Crystal record: PbSnTe3 (R3m)

The starting structure is that of Bi2Te3 (R-3m), with Bi replaced by equal parts of Pb and Sn in one ordered arrangement.

The geometry is from PBE (GPAW, 550 eV cutoff) under symmetry constraints. Values from the machine-learned potential PET-OMAD-S follow a separate relaxation.

Computing times, on virtual CPUs of a shared server
Method | k-points | One run
PBE (GPAW) | 10×10×10 | 17 min on 2 CPUs
PET-OMAD-S | n/a | under 1 s on 1 CPU
One run is the wall time to compute the 5-atom cell from scratch, at fixed geometry with those k-points, plus any analysis of its bands, orbitals and charges, which differs between methods.

The density of states is a broadened average over interpolated bands, and can be 20% or more from the value at the Fermi level itself.

The crystal is trigonal (R3m). Its primitive cell in fractional coordinates:
a, b, c = 4.345, 4.345, 10.546 Å; α, β, γ = 101.89°, 101.89°, 60°
Sn 0.4001 0.4001 0.2002
Te 0.207 0.207 0.6211
Te 0.0074 0.0074 0.0221
Te 0.7882 0.7882 0.3647
Pb 0.5973 0.5973 0.792

At 0 K, PBE finds almost no stiffness against one strain.

Formation energy (eV/atom): PBE gives −0.188, PET-OMAD-S gives −0.204
Volume per atom (Å³): PBE gives 33.49, PET-OMAD-S gives 31.28
Density of states at E_F (states/eV per atom): PBE gives 0.49
Highest phonon at Γ (cm⁻¹): PBE gives 151, PET-OMAD-S gives 157

It has no band gap in PBE, and the states at the Fermi level are mainly Te p.